Relaxed structures: ScGaO3

The Ga and Sc atoms of ScGaO3 were arranged in different patterns on the sites that they share. All patterns used one cell of 20 atoms with 8 of these sites, and the atoms and the lattice relaxed.

ScGaO3 (R32), R32 order with 75% unlike pairs, relaxed in PBEsol (VASP):
{"group": "R32", "cell": {"a": 5.154, "c": 13.93}, "sites": [["Ga", "6c", 0, 0, 0.3951], ["O", "9d", 0, 0.3152, 0], ["O", "9e", 0, 0.7105, 0.5], ["Sc", "6c", 0, 0, 0.1063]]}

ScGaO3 (R-3), relaxed in PBEsol (VASP):
{"group": "R-3", "cell": {"a": 5.165, "c": 27.728}, "sites": [["Ga", "6c", 0, 0, 0.1782], ["Ga", "6c", 0, 0, 0.4301], ["O", "18f", 0.0003, 0.3107, 0.873], ["O", "18f", 0.0031, 0.2967, 0.3771], ["Sc", "6c", 0, 0, 0.0742], ["Sc", "6c", 0, 0, 0.3222]]}

ScGaO3 (R32), R32 order with 12% unlike pairs, relaxed in PBEsol (VASP):
{"group": "R32", "cell": {"a": 5.17, "c": 27.625}, "sites": [["Ga", "6c", 0, 0, 0.1963], ["Ga", "6c", 0, 0, 0.4495], ["O", "9d", 0, 0.7034, 0], ["O", "9e", 0, 0.694, 0.5], ["O", "18f", 0.0162, 0.3093, 0.247], ["Sc", "6c", 0, 0, 0.0558], ["Sc", "6c", 0, 0, 0.302]]}
